Relaxed structures: Zr4Pd4In2BiSb

Biaxial strain was applied to Zr4Pd4In2BiSb in the (001) plane. Positive strain is tensile. The atoms and the rest of the lattice relaxed, so that the only stress is the imposed one.

Zr4Pd4In2BiSb (I-4), +0.5% biaxial strain in the (001) plane, relaxed in HSE06 (VASP):
{"group": "I-4", "cell": {"a": 6.391, "c": 12.719}, "sites": [["Bi", "2d", 0, 0.5, 0.75], ["In", "2a", 0, 0, 0], ["In", "2c", 0, 0.5, 0.25], ["Pd", "8g", 0.2454, 0.2468, 0.377], ["Sb", "2b", 0, 0, 0.5], ["Zr", "4e", 0, 0, 0.2455], ["Zr", "4f", 0, 0.5, 0.0049]]}

Zr4Pd4In2BiSb (I-4), +0.5% biaxial strain in the (001) plane, relaxed in PBEsol (VASP):
{"group": "I-4", "cell": {"a": 6.366, "c": 12.645}, "sites": [["Bi", "2d", 0, 0.5, 0.75], ["In", "2a", 0, 0, 0], ["In", "2c", 0, 0.5, 0.25], ["Pd", "8g", 0.2454, 0.2478, 0.377], ["Sb", "2b", 0, 0, 0.5], ["Zr", "4e", 0, 0, 0.2458], ["Zr", "4f", 0, 0.5, 0.0045]]}

Zr4Pd4In2BiSb (I-4), +0.5% biaxial strain in the (001) plane, relaxed in r2SCAN (VASP):
{"group": "I-4", "cell": {"a": 6.418, "c": 12.757}, "sites": [["Bi", "2d", 0, 0.5, 0.75], ["In", "2a", 0, 0, 0], ["In", "2c", 0, 0.5, 0.25], ["Pd", "8g", 0.2453, 0.2482, 0.377], ["Sb", "2b", 0, 0, 0.5], ["Zr", "4e", 0, 0, 0.2454], ["Zr", "4f", 0, 0.5, 0.0049]]}

Zr4Pd4In2BiSb (I-4), +1% biaxial strain in the (001) plane, relaxed in HSE06 (VASP):
{"group": "I-4", "cell": {"a": 6.423, "c": 12.659}, "sites": [["Bi", "2d", 0, 0.5, 0.75], ["In", "2a", 0, 0, 0], ["In", "2c", 0, 0.5, 0.25], ["Pd", "8g", 0.2454, 0.247, 0.377], ["Sb", "2b", 0, 0, 0.5], ["Zr", "4e", 0, 0, 0.2457], ["Zr", "4f", 0, 0.5, 0.0048]]}

Zr4Pd4In2BiSb (I-4), +1% biaxial strain in the (001) plane, relaxed in PBEsol (VASP):
{"group": "I-4", "cell": {"a": 6.398, "c": 12.584}, "sites": [["Bi", "2d", 0, 0.5, 0.75], ["In", "2a", 0, 0, 0], ["In", "2c", 0, 0.5, 0.25], ["Pd", "8g", 0.2454, 0.2479, 0.377], ["Sb", "2b", 0, 0, 0.5], ["Zr", "4e", 0, 0, 0.2459], ["Zr", "4f", 0, 0.5, 0.0044]]}

Zr4Pd4In2BiSb (I-4), +1% biaxial strain in the (001) plane, relaxed in r2SCAN (VASP):
{"group": "I-4", "cell": {"a": 6.45, "c": 12.696}, "sites": [["Bi", "2d", 0, 0.5, 0.75], ["In", "2a", 0, 0, 0], ["In", "2c", 0, 0.5, 0.25], ["Pd", "8g", 0.2453, 0.2484, 0.377], ["Sb", "2b", 0, 0, 0.5], ["Zr", "4e", 0, 0, 0.2456], ["Zr", "4f", 0, 0.5, 0.0048]]}

Zr4Pd4In2BiSb (I-4), +1.5% biaxial strain in the (001) plane, relaxed in HSE06 (VASP):
{"group": "I-4", "cell": {"a": 6.455, "c": 12.601}, "sites": [["Bi", "2d", 0, 0.5, 0.75], ["In", "2a", 0, 0, 0], ["In", "2c", 0, 0.5, 0.25], ["Pd", "8g", 0.2454, 0.2472, 0.377], ["Sb", "2b", 0, 0, 0.5], ["Zr", "4e", 0, 0, 0.2458], ["Zr", "4f", 0, 0.5, 0.0047]]}

Zr4Pd4In2BiSb (I-4), +1.5% biaxial strain in the (001) plane, relaxed in PBEsol (VASP):
{"group": "I-4", "cell": {"a": 6.43, "c": 12.526}, "sites": [["Bi", "2d", 0, 0.5, 0.75], ["In", "2a", 0, 0, 0], ["In", "2c", 0, 0.5, 0.25], ["Pd", "8g", 0.2454, 0.2481, 0.377], ["Sb", "2b", 0, 0, 0.5], ["Zr", "4e", 0, 0, 0.2461], ["Zr", "4f", 0, 0.5, 0.0043]]}

Zr4Pd4In2BiSb (I-4), +1.5% biaxial strain in the (001) plane, relaxed in r2SCAN (VASP):
{"group": "I-4", "cell": {"a": 6.482, "c": 12.638}, "sites": [["Bi", "2d", 0, 0.5, 0.75], ["In", "2a", 0, 0, 0], ["In", "2c", 0, 0.5, 0.25], ["Pd", "8g", 0.2453, 0.2486, 0.377], ["Sb", "2b", 0, 0, 0.5], ["Zr", "4e", 0, 0, 0.2458], ["Zr", "4f", 0, 0.5, 0.0047]]}

Zr4Pd4In2BiSb (I-4), +1.5% biaxial strain in the (001) plane, other dimensions held, relaxed in HSE06 (VASP):
{"group": "I-4", "cell": {"a": 6.455, "c": 12.781}, "sites": [["Bi", "2d", 0, 0.5, 0.75], ["In", "2a", 0, 0, 0], ["In", "2c", 0, 0.5, 0.25], ["Pd", "8g", 0.2453, 0.2471, 0.377], ["Sb", "2b", 0, 0, 0.5], ["Zr", "4e", 0, 0, 0.2454], ["Zr", "4f", 0, 0.5, 0.0051]]}

Zr4Pd4In2BiSb (I-4), +1.5% biaxial strain in the (001) plane, other dimensions held, relaxed in PBEsol (VASP):
{"group": "I-4", "cell": {"a": 6.43, "c": 12.707}, "sites": [["Bi", "2d", 0, 0.5, 0.75], ["In", "2a", 0, 0, 0], ["In", "2c", 0, 0.5, 0.25], ["Pd", "8g", 0.2453, 0.2481, 0.377], ["Sb", "2b", 0, 0, 0.5], ["Zr", "4e", 0, 0, 0.2457], ["Zr", "4f", 0, 0.5, 0.0047]]}

Zr4Pd4In2BiSb (I-4), +1.5% biaxial strain in the (001) plane, other dimensions held, relaxed in r2SCAN (VASP):
{"group": "I-4", "cell": {"a": 6.482, "c": 12.821}, "sites": [["Bi", "2d", 0, 0.5, 0.75], ["In", "2a", 0, 0, 0], ["In", "2c", 0, 0.5, 0.25], ["Pd", "8g", 0.2452, 0.2486, 0.377], ["Sb", "2b", 0, 0, 0.5], ["Zr", "4e", 0, 0, 0.2454], ["Zr", "4f", 0, 0.5, 0.0051]]}
